Relaxed structures: Mg2ZnS2Se

Films of Mg2ZnS2Se with (110) faces were cut to different thicknesses. Each has the bulk's composition, and bare surfaces. Indices refer to the conventional cell of the ordered crystal (Cmc21). The in-plane lattice was held at the bulk's, and all atoms relaxed.

Mg2ZnS2Se (Cmc21), relaxed in LDA (our DFT code):
{"group": "Cmc2_1", "cell": {"a": 11.815, "b": 6.876, "c": 6.442}, "sites": [["Mg", "8b", 0.1704, 0.1626, 0.0001], ["S", "8b", 0.1621, 0.1699, 0.3766], ["Se", "4a", 0, 0.3437, 0.8594], ["Zn", "4a", 0, 0.3256, 0.4846]]}

The (110) surface of Mg2ZnS2Se (Cmc21), 6.0 Å film, relaxed in HSE06 (our DFT code):
12
Lattice="6.9543 0 0 0 6.5412 0 0 0 17.1314" pbc="T T F"
Se 2.166 2.322 6.34
S 4.711 5.689 6.527
Mg 4.374 3.364 6.854
Zn 2.714 0.103 6.961
S 1.283 5.646 8.532
Mg 5.873 6.408 8.549
S 5.758 2.375 8.6
Mg 1.168 3.138 8.583
Zn 4.327 3.373 10.17
Mg 2.668 0.093 10.277
S 2.33 2.418 10.605
Se 4.875 5.593 10.791

The (110) surface of Mg2ZnS2Se (Cmc21), 6.0 Å film, relaxed in PBEsol (VASP):
12
Lattice="6.9108 0 0 0 6.5082 0 0 0 17.1314" pbc="T T F"
Se 2.126 2.295 6.347
S 4.69 5.676 6.492
Mg 4.32 3.359 6.884
Zn 2.723 0.109 6.988
S 1.287 5.611 8.513
Mg 5.834 6.363 8.532
S 5.71 2.357 8.618
Mg 1.163 3.109 8.599
Zn 4.275 3.363 10.144
Mg 2.678 0.105 10.247
S 2.307 2.422 10.639
Se 4.871 5.549 10.784

The (110) surface of Mg2ZnS2Se (Cmc21), 6.0 Å film, relaxed in r2SCAN (our DFT code):
12
Lattice="6.9343 0 0 0 6.5333 0 0 0 17.1314" pbc="T T F"
Se 2.155 2.308 6.346
S 4.692 5.688 6.523
Mg 4.361 3.358 6.848
Zn 2.713 0.107 6.98
S 1.282 5.64 8.528
Mg 5.856 6.402 8.546
S 5.739 2.373 8.604
Mg 1.165 3.135 8.585
Zn 4.308 3.374 10.152
Mg 2.66 0.091 10.283
S 2.329 2.421 10.608
Se 4.866 5.575 10.786

The (110) surface of Mg2ZnS2Se (Cmc21), 6.0 Å film, relaxed in LDA (our DFT code):
12
Lattice="6.8353 0 0 0 6.4421 0 0 0 17.1314" pbc="T T F"
Se 2.103 2.269 6.375
S 4.631 5.622 6.517
Mg 4.284 3.317 6.882
Zn 2.684 0.107 7.012
S 1.268 5.556 8.516
Mg 5.769 6.304 8.533
S 5.653 2.335 8.616
Mg 1.152 3.083 8.598
Zn 4.237 3.328 10.119
Mg 2.636 0.096 10.25
S 2.29 2.401 10.615
Se 4.818 5.49 10.756

The (110) surface of Mg2ZnS2Se (Cmc21), 12.0 Å film, relaxed in HSE06 (our DFT code):
24
Lattice="6.9543 0 0 0 6.5412 0 0 0 23.1416" pbc="T T F"
Se 2.207 2.357 6.335
S 4.705 5.734 6.468
Mg 4.369 3.439 6.937
Zn 2.74 0.151 7.023
Mg 5.909 6.489 8.415
Mg 1.18 3.197 8.51
S 1.276 5.68 8.53
S 5.804 2.412 8.596
S 2.408 2.408 10.517
Zn 4.669 3.114 10.556
Se 4.743 5.595 10.568
Mg 2.326 6.486 10.608
Mg 1.282 3.215 12.533
Se 5.819 2.324 12.574
S 1.2 5.679 12.624
Zn 5.893 6.385 12.586
S 4.758 5.683 14.545
S 2.332 2.41 14.611
Mg 2.428 6.467 14.632
Mg 4.653 3.219 14.726
Zn 0.868 3.422 16.119
Mg 6.193 0.168 16.205
S 5.857 2.463 16.674
Se 1.4 5.627 16.807

The (110) surface of Mg2ZnS2Se (Cmc21), 12.0 Å film, relaxed in PBEsol (VASP):
24
Lattice="6.9108 0 0 0 6.5082 0 0 0 23.1416" pbc="T T F"
Se 2.173 2.332 6.343
S 4.678 5.723 6.464
Mg 4.312 3.439 6.988
Zn 2.746 0.165 7.07
Mg 5.872 6.452 8.426
Mg 1.173 3.172 8.526
S 1.282 5.65 8.532
S 5.759 2.4 8.631
S 2.406 2.398 10.523
Zn 4.64 3.095 10.564
Se 4.727 5.55 10.578
Mg 2.318 6.449 10.612
Mg 1.267 3.195 12.53
Se 5.769 2.296 12.564
S 1.179 5.652 12.618
Zn 5.856 6.349 12.577
S 4.737 5.654 14.511
S 2.303 2.396 14.61
Mg 2.412 6.426 14.616
Mg 4.624 3.198 14.716
Zn 0.839 3.419 16.071
Mg 6.184 0.185 16.154
S 5.818 2.468 16.677
Se 1.412 5.586 16.799

The (110) surface of Mg2ZnS2Se (Cmc21), 12.0 Å film, relaxed in r2SCAN (our DFT code):
24
Lattice="6.9343 0 0 0 6.5333 0 0 0 23.1416" pbc="T T F"
Se 2.197 2.341 6.343
S 4.686 5.732 6.478
Mg 4.355 3.431 6.938
Zn 2.737 0.154 7.044
Mg 5.89 6.483 8.427
Mg 1.177 3.192 8.516
S 1.277 5.674 8.532
S 5.783 2.412 8.611
S 2.409 2.408 10.521
Zn 4.655 3.116 10.558
Se 4.736 5.583 10.579
Mg 2.324 6.479 10.611
Mg 1.273 3.213 12.531
Se 5.796 2.316 12.563
S 1.189 5.675 12.621
Zn 5.876 6.382 12.583
S 4.749 5.678 14.531
S 2.32 2.407 14.61
Mg 2.42 6.459 14.625
Mg 4.641 3.217 14.715
Zn 0.86 3.421 16.097
Mg 6.176 0.165 16.204
S 5.846 2.465 16.664
Se 1.401 5.608 16.798

The (110) surface of Mg2ZnS2Se (Cmc21), 12.0 Å film, relaxed in LDA (our DFT code):
24
Lattice="6.8353 0 0 0 6.4421 0 0 0 23.1416" pbc="T T F"
Se 2.148 2.304 6.402
S 4.622 5.666 6.524
Mg 4.277 3.393 7.018
Zn 2.707 0.16 7.118
Mg 5.806 6.389 8.466
Mg 1.161 3.142 8.561
S 1.266 5.593 8.564
S 5.696 2.378 8.668
S 2.385 2.376 10.536
Zn 4.589 3.07 10.576
Se 4.677 5.494 10.594
Mg 2.295 6.385 10.623
Se 5.704 2.273 12.547
Mg 1.251 3.164 12.518
S 1.16 5.597 12.606
Zn 5.792 6.291 12.565
S 4.685 5.599 14.474
S 2.28 2.372 14.577
Mg 2.384 6.363 14.581
Mg 4.576 3.168 14.675
Zn 0.839 3.381 16.024
Mg 6.104 0.172 16.124
S 5.759 2.445 16.618
Se 1.398 5.525 16.74

The (110) surface of Mg2ZnS2Se (Cmc21), 18.0 Å film, relaxed in HSE06 (our DFT code):
36
Lattice="6.9543 0 0 0 6.5412 0 0 0 29.1518" pbc="T T F"
Se 2.208 2.377 6.322
S 4.708 5.753 6.456
Mg 4.372 3.457 6.915
Zn 2.741 0.17 7
Mg 5.907 6.505 8.409
Mg 1.185 3.214 8.502
S 1.276 5.697 8.504
S 5.807 2.43 8.574
S 2.412 2.428 10.514
Zn 4.67 3.137 10.527
Se 4.748 5.614 10.569
Mg 2.331 6.505 10.573
Se 5.846 2.329 12.526
Mg 1.297 3.233 12.548
S 1.196 5.689 12.578
Zn 5.897 6.396 12.606
S 4.751 5.693 14.55
Mg 2.438 6.509 14.524
S 2.377 2.423 14.602
Mg 4.69 3.238 14.628
Zn 1.232 3.126 16.546
S 5.932 2.418 16.574
Se 1.282 5.6 16.626
Mg 5.832 6.503 16.603
Se 2.38 2.344 18.583
Mg 4.797 3.234 18.578
S 4.717 5.698 18.638
Zn 2.458 6.407 18.625
S 5.852 2.427 20.648
S 1.321 5.701 20.578
Mg 5.943 6.484 20.65
Mg 1.221 3.235 20.743
Mg 2.756 0.186 22.237
Zn 4.387 3.441 22.152
S 2.42 2.483 22.696
Se 4.92 5.648 22.83

The (110) surface of Mg2ZnS2Se (Cmc21), 18.0 Å film, relaxed in PBEsol (VASP):
36
Lattice="6.9108 0 0 0 6.5082 0 0 0 29.1518" pbc="T T F"
Se 2.168 2.355 6.339
S 4.678 5.744 6.462
Mg 4.313 3.457 6.972
Zn 2.742 0.185 7.053
Mg 5.866 6.469 8.431
Mg 1.175 3.189 8.53
S 1.279 5.669 8.515
S 5.759 2.42 8.616
S 2.408 2.419 10.533
Zn 4.639 3.118 10.545
Se 4.731 5.571 10.592
Mg 2.322 6.468 10.588
Se 5.798 2.301 12.522
Mg 1.283 3.213 12.56
S 1.177 5.664 12.586
Zn 5.862 6.36 12.608
S 4.734 5.669 14.532
Mg 2.423 6.474 14.528
S 2.35 2.415 14.62
Mg 4.661 3.22 14.624
Zn 1.222 3.106 16.544
S 5.907 2.41 16.565
Se 1.286 5.555 16.63
Mg 5.8 6.468 16.592
Se 2.353 2.316 18.56
Mg 4.762 3.214 18.564
S 4.676 5.673 18.619
Zn 2.445 6.372 18.606
S 1.325 5.674 20.536
S 5.805 2.414 20.637
Mg 5.908 6.443 20.622
Mg 1.217 3.215 20.721
Zn 4.342 3.439 22.099
Mg 2.771 0.203 22.179
S 2.405 2.49 22.69
Se 4.916 5.609 22.812

The (110) surface of Mg2ZnS2Se (Cmc21), 18.0 Å film, relaxed in r2SCAN (our DFT code):
36
Lattice="6.9343 0 0 0 6.5333 0 0 0 29.1518" pbc="T T F"
Se 2.195 2.361 6.339
S 4.687 5.751 6.473
Mg 4.358 3.449 6.924
Zn 2.736 0.172 7.03
Mg 5.887 6.499 8.427
Mg 1.181 3.209 8.518
S 1.275 5.691 8.515
S 5.785 2.429 8.596
S 2.411 2.427 10.526
Zn 4.655 3.137 10.537
Se 4.738 5.601 10.585
Mg 2.327 6.498 10.585
Se 5.823 2.32 12.522
Mg 1.287 3.23 12.555
S 1.184 5.685 12.585
Zn 5.878 6.392 12.609
S 4.742 5.689 14.542
Mg 2.429 6.502 14.529
S 2.366 2.423 14.61
Mg 4.679 3.236 14.623
Zn 1.23 3.125 16.543
S 5.924 2.419 16.567
Se 1.285 5.586 16.629
Mg 5.82 6.497 16.596
Se 2.37 2.334 18.566
Mg 4.78 3.231 18.567
S 4.696 5.694 18.626
Zn 2.453 6.403 18.615
S 5.833 2.424 20.637
S 1.323 5.696 20.556
Mg 5.927 6.475 20.634
Mg 1.22 3.232 20.724
Zn 4.371 3.439 22.122
Mg 2.75 0.182 22.228
S 2.42 2.484 22.679
Se 4.912 5.628 22.812

The (110) surface of Mg2ZnS2Se (Cmc21), 18.0 Å film, relaxed in LDA (our DFT code):
36
Lattice="6.8353 0 0 0 6.4421 0 0 0 29.1518" pbc="T T F"
Se 2.144 2.325 6.44
S 4.623 5.687 6.561
Mg 4.278 3.411 7.042
Zn 2.705 0.179 7.146
Mg 5.801 6.405 8.509
Mg 1.165 3.158 8.605
S 1.263 5.61 8.589
S 5.697 2.396 8.691
S 2.387 2.396 10.584
Zn 4.588 3.092 10.594
Se 4.678 5.513 10.644
Mg 2.297 6.404 10.64
Se 5.733 2.276 12.542
Mg 1.266 3.183 12.586
S 1.155 5.608 12.613
Zn 5.793 6.301 12.631
S 4.681 5.613 14.529
Mg 2.394 6.41 14.531
S 2.325 2.392 14.623
Mg 4.612 3.189 14.621
S 5.851 2.387 16.539
Zn 1.213 3.08 16.521
Se 1.273 5.497 16.61
Mg 5.74 6.404 16.566
Se 2.328 2.291 18.508
Mg 4.709 3.183 18.512
S 4.619 5.617 18.567
Zn 2.418 6.313 18.558
S 1.309 5.617 20.461
Mg 5.842 6.38 20.547
S 5.743 2.389 20.563
Mg 1.205 3.184 20.643
Zn 4.301 3.4 22.006
Mg 2.728 0.19 22.11
S 2.383 2.466 22.591
Se 4.862 5.546 22.712
